Relaxed structures: TaW7

The amount of Mn in TaW7 was varied, by putting it in place of one W atom (14-fold site) in cells of 64, 32 and 16 atoms. In each cell the atoms and the lattice relaxed.

TaW7 (Pm-3), relaxed in BEEF-vdW (VASP):
{"group": "Pm-3", "cell": {"a": 5.112}, "sites": [["Ta", "1a", 0, 0, 0], ["W", "1b", 0.5, 0.5, 0.5], ["W", "6g", 0, 0.2507, 0.5]]}

Mn substituting for W (14-fold site) in TaW7 (Pm-3), 1.79% Mn, relaxed in r2SCAN (our DFT code):
{"group": "Pmm2", "cell": {"a": 10.149, "b": 10.152, "c": 10.139}, "sites": [["Mn", "1a", 0, 0, 0.3776], ["Ta", "2e", 0.2459, 0, 0.4971], ["Ta", "2e", 0.249, 0, 0.9998], ["Ta", "2f", 0.2499, 0.5, 0.9999], ["Ta", "2f", 0.2501, 0.5, 0.4997], ["W", "1a", 0, 0, 0.1345], ["W", "1a", 0, 0, 0.62], ["W", "1a", 0, 0, 0.8758], ["W", "1b", 0, 0.5, 0.1248], ["W", "1b", 0, 0.5, 0.3733], ["W", "1b", 0, 0.5, 0.625], ["W", "1b", 0, 0.5, 0.8746], ["W", "1c", 0.5, 0, 0.125], ["W", "1c", 0.5, 0, 0.3757], ["W", "1c", 0.5, 0, 0.6251], ["W", "1c", 0.5, 0, 0.8744], ["W", "1d", 0.5, 0.5, 0.1252], ["W", "1d", 0.5, 0.5, 0.3746], ["W", "1d", 0.5, 0.5, 0.6251], ["W", "1d", 0.5, 0.5, 0.8747], ["W", "2g", 0, 0.2465, 0.2526], ["W", "2g", 0, 0.2493, 0.7503], ["W", "2h", 0.5, 0.2498, 0.7498], ["W", "2h", 0.5, 0.25, 0.2499], ["W", "4i", 0.1245, 0.2497, 0.0006], ["W", "4i", 0.1247, 0.2503, 0.501], ["W", "4i", 0.2496, 0.125, 0.7491], ["W", "4i", 0.2496, 0.3747, 0.2499], ["W", "4i", 0.2499, 0.3746, 0.75], ["W", "4i", 0.2501, 0.1254, 0.2489], ["W", "4i", 0.3752, 0.2498, 0.9998], ["W", "4i", 0.3752, 0.2495, 0.4999]]}

Mn substituting for W (14-fold site) in TaW7 (Pm-3), 1.79% Mn, relaxed in PBEsol (our DFT code):
{"group": "Pmm2", "cell": {"a": 10.104, "b": 10.108, "c": 10.094}, "sites": [["Mn", "1a", 0, 0, 0.3773], ["Ta", "2e", 0.2459, 0, 0.4971], ["Ta", "2e", 0.249, 0, 0.9998], ["Ta", "2f", 0.2499, 0.5, 0.9999], ["Ta", "2f", 0.2501, 0.5, 0.4997], ["W", "1a", 0, 0, 0.1345], ["W", "1a", 0, 0, 0.6199], ["W", "1a", 0, 0, 0.8759], ["W", "1b", 0, 0.5, 0.1248], ["W", "1b", 0, 0.5, 0.3734], ["W", "1b", 0, 0.5, 0.625], ["W", "1b", 0, 0.5, 0.8746], ["W", "1c", 0.5, 0, 0.1251], ["W", "1c", 0.5, 0, 0.3757], ["W", "1c", 0.5, 0, 0.6251], ["W", "1c", 0.5, 0, 0.8744], ["W", "1d", 0.5, 0.5, 0.1252], ["W", "1d", 0.5, 0.5, 0.3746], ["W", "1d", 0.5, 0.5, 0.6251], ["W", "1d", 0.5, 0.5, 0.8747], ["W", "2g", 0, 0.2465, 0.2525], ["W", "2g", 0, 0.2493, 0.7503], ["W", "2h", 0.5, 0.2499, 0.7499], ["W", "2h", 0.5, 0.25, 0.2499], ["W", "4i", 0.1245, 0.2497, 0.0006], ["W", "4i", 0.1247, 0.2503, 0.5009], ["W", "4i", 0.2495, 0.3747, 0.2498], ["W", "4i", 0.2496, 0.125, 0.7491], ["W", "4i", 0.2499, 0.3746, 0.75], ["W", "4i", 0.2502, 0.1253, 0.249], ["W", "4i", 0.3752, 0.2494, 0.4999], ["W", "4i", 0.3752, 0.2498, 0.9998]]}

Mn substituting for W (14-fold site) in TaW7 (Pm-3), 1.79% Mn, relaxed in HSE06 (our DFT code):
{"group": "Pmm2", "cell": {"a": 10.13, "b": 10.134, "c": 10.119}, "sites": [["Mn", "1a", 0, 0, 0.3782], ["Ta", "2e", 0.2457, 0, 0.4968], ["Ta", "2e", 0.2489, 0, 0.9997], ["Ta", "2f", 0.2498, 0.5, 0.0001], ["Ta", "2f", 0.2501, 0.5, 0.4998], ["W", "1a", 0, 0, 0.1357], ["W", "1a", 0, 0, 0.6191], ["W", "1a", 0, 0, 0.8758], ["W", "1b", 0, 0.5, 0.1249], ["W", "1b", 0, 0.5, 0.3734], ["W", "1b", 0, 0.5, 0.6253], ["W", "1b", 0, 0.5, 0.8747], ["W", "1c", 0.5, 0, 0.1247], ["W", "1c", 0.5, 0, 0.3755], ["W", "1c", 0.5, 0, 0.6249], ["W", "1c", 0.5, 0, 0.8742], ["W", "1d", 0.5, 0.5, 0.1252], ["W", "1d", 0.5, 0.5, 0.3746], ["W", "1d", 0.5, 0.5, 0.6251], ["W", "1d", 0.5, 0.5, 0.8746], ["W", "2g", 0, 0.2462, 0.2528], ["W", "2g", 0, 0.2493, 0.7503], ["W", "2h", 0.5, 0.2498, 0.7497], ["W", "2h", 0.5, 0.25, 0.2499], ["W", "4i", 0.1245, 0.2497, 0.0006], ["W", "4i", 0.1248, 0.2503, 0.5012], ["W", "4i", 0.2495, 0.125, 0.749], ["W", "4i", 0.2497, 0.3748, 0.2499], ["W", "4i", 0.2499, 0.3746, 0.7501], ["W", "4i", 0.2501, 0.1256, 0.2486], ["W", "4i", 0.3752, 0.2498, 0.9997], ["W", "4i", 0.3753, 0.2495, 0.4999]]}

Mn substituting for W (14-fold site) in TaW7 (Pm-3), 3.57% Mn, relaxed in r2SCAN (our DFT code):
{"group": "Imm2", "cell": {"a": 10.138, "b": 10.147, "c": 10.112}, "sites": [["Mn", "2b", 0, 0.5, 0.3726], ["Ta", "4c", 0.246, 0.5, 0.253], ["Ta", "4c", 0.249, 0.5, 0.7505], ["W", "2a", 0, 0, 0.1253], ["W", "2a", 0, 0, 0.3771], ["W", "2a", 0, 0, 0.6254], ["W", "2a", 0, 0, 0.8745], ["W", "2b", 0, 0.5, 0.1302], ["W", "2b", 0, 0.5, 0.6153], ["W", "2b", 0, 0.5, 0.8742], ["W", "4d", 0, 0.2507, 0.9997], ["W", "4d", 0, 0.2533, 0.4977], ["W", "8e", 0.1246, 0.2497, 0.7495], ["W", "8e", 0.1247, 0.2495, 0.2492], ["W", "8e", 0.2497, 0.1256, 0.0012], ["W", "8e", 0.25, 0.3749, 0.0011]]}

Mn substituting for W (14-fold site) in TaW7 (Pm-3), 3.57% Mn, relaxed in PBEsol (our DFT code):
{"group": "Imm2", "cell": {"a": 10.093, "b": 10.1, "c": 10.064}, "sites": [["Mn", "2b", 0, 0.5, 0.373], ["Ta", "4c", 0.246, 0.5, 0.253], ["Ta", "4c", 0.249, 0.5, 0.7505], ["W", "2a", 0, 0, 0.1252], ["W", "2a", 0, 0, 0.3771], ["W", "2a", 0, 0, 0.6253], ["W", "2a", 0, 0, 0.8746], ["W", "2b", 0, 0.5, 0.1302], ["W", "2b", 0, 0.5, 0.6154], ["W", "2b", 0, 0.5, 0.8743], ["W", "4d", 0, 0.2507, 0.9997], ["W", "4d", 0, 0.2532, 0.4977], ["W", "8e", 0.1245, 0.2497, 0.7494], ["W", "8e", 0.1246, 0.2495, 0.2493], ["W", "8e", 0.2497, 0.1256, 0.001], ["W", "8e", 0.2498, 0.1252, 0.5011]]}

Mn substituting for W (14-fold site) in TaW7 (Pm-3), 3.57% Mn, relaxed in HSE06 (our DFT code):
{"group": "Imm2", "cell": {"a": 10.123, "b": 10.131, "c": 10.093}, "sites": [["Mn", "2b", 0, 0.5, 0.3717], ["Ta", "4c", 0.2458, 0.5, 0.2531], ["Ta", "4c", 0.2489, 0.5, 0.7505], ["W", "2a", 0, 0, 0.1255], ["W", "2a", 0, 0, 0.3772], ["W", "2a", 0, 0, 0.6255], ["W", "2a", 0, 0, 0.8745], ["W", "2b", 0, 0.5, 0.131], ["W", "2b", 0, 0.5, 0.6145], ["W", "2b", 0, 0.5, 0.8741], ["W", "4d", 0, 0.2507, 0.9998], ["W", "4d", 0, 0.2536, 0.4976], ["W", "8e", 0.1246, 0.2497, 0.7496], ["W", "8e", 0.125, 0.2494, 0.249], ["W", "8e", 0.2498, 0.1256, 0.0014], ["W", "8e", 0.2499, 0.3751, 0.0011]]}

Mn substituting for W (14-fold site) in TaW7 (Pm-3), 7.14% Mn, relaxed in r2SCAN (our DFT code):
{"group": "Fmm2", "cell": {"a": 10.114, "b": 10.128, "c": 10.058}, "sites": [["Mn", "4a", 0, 0, 0.3733], ["Ta", "8d", 0.2463, 0, 0.2535], ["W", "4a", 0, 0, 0.1309], ["W", "4a", 0, 0, 0.616], ["W", "4a", 0, 0, 0.8747], ["W", "8c", 0, 0.2466, 0.4973], ["W", "16e", 0.1246, 0.2488, 0.7487], ["W", "16e", 0.2489, 0.1251, 0.0021]]}

Mn substituting for W (14-fold site) in TaW7 (Pm-3), 7.14% Mn, relaxed in PBEsol (our DFT code):
{"group": "Fmm2", "cell": {"a": 10.069, "b": 10.084, "c": 10.012}, "sites": [["Mn", "4a", 0, 0, 0.3735], ["Ta", "8d", 0.2464, 0, 0.2535], ["W", "4a", 0, 0, 0.1309], ["W", "4a", 0, 0, 0.6161], ["W", "4a", 0, 0, 0.8747], ["W", "8c", 0, 0.2468, 0.4973], ["W", "16e", 0.1245, 0.2487, 0.7488], ["W", "16e", 0.2488, 0.1251, 0.002]]}

Mn substituting for W (14-fold site) in TaW7 (Pm-3), 7.14% Mn, relaxed in BEEF-vdW (VASP):
{"group": "Fmm2", "cell": {"a": 10.18, "b": 10.195, "c": 10.119}, "sites": [["Mn", "4a", 0, 0, 0.3733], ["Ta", "8d", 0.2464, 0, 0.2535], ["W", "4a", 0, 0, 0.1306], ["W", "4a", 0, 0, 0.6163], ["W", "4a", 0, 0, 0.8746], ["W", "8c", 0, 0.2468, 0.4974], ["W", "16e", 0.1246, 0.2486, 0.7488], ["W", "16e", 0.2488, 0.1251, 0.0021]]}

Mn substituting for W (14-fold site) in TaW7 (Pm-3), 7.14% Mn, relaxed in HSE06 (our DFT code):
{"group": "Fmm2", "cell": {"a": 10.097, "b": 10.113, "c": 10.037}, "sites": [["Mn", "4a", 0, 0, 0.3728], ["Ta", "8d", 0.246, 0, 0.2537], ["W", "4a", 0, 0, 0.1316], ["W", "4a", 0, 0, 0.6152], ["W", "4a", 0, 0, 0.8747], ["W", "8c", 0, 0.2462, 0.4972], ["W", "16e", 0.1248, 0.2488, 0.7487], ["W", "16e", 0.2488, 0.1252, 0.0023]]}
